WSn3S7Se (P3m1)

This crystal was modelled from WMo3S7Se (P3m1; itself made from MoS2 by substitution) by replacing Mo by Sn.

We optimised the atoms and lattice with plane-wave PBE+D3(BJ), keeping the symmetry.

Computing times, on virtual CPUs of a shared Intel Xeon (Granite Rapids) server
Method | k-points | One run
PBE+D3(BJ) | 12×12×2 | 2.9 min on 1 CPU
HSE06 | 7×7×1 | 4.1 min on 2 CPUs
One run is the wall time to compute the 12-atom cell from scratch, at fixed geometry with those k-points, plus any analysis of its bands, orbitals and charges, which differs between methods.

A machine-learned potential finds that this structure, once disturbed, distorts and gains at least 172 meV per atom. The density of states is a broadened average over interpolated bands, and can be 20% or more from the value at the Fermi level itself. The formation energy's elemental references include the S8 molecule.

The crystal is trigonal (P3m1). Its primitive cell in POSCAR format:
WSn3S7Se
1.0
-1.7431 3.0191 0
-1.7431 -3.0191 0
0 0 24.0257
S Se Sn W
7 1 3 1
Direct
0 0 0.3026
0.6667 0.3333 0.1851
0.6667 0.3333 0.0627
0 0 0.81
0.6667 0.3333 0.6937
0 0 0.9454
0.6667 0.3333 0.5579
0 0 0.4452
0.6667 0.3333 0.3697
0 0 0.6262
0.6667 0.3333 0.8775
0 0 0.1239

Formation energy (eV/atom): PBE+D3(BJ) gives −0.323
Volume per atom (Å³): PBE+D3(BJ) gives 21.07
Density of states within 0.4 eV of E_F (states/eV per atom): PBE+D3(BJ) gives 0.17

It has no band gap in PBE+D3(BJ).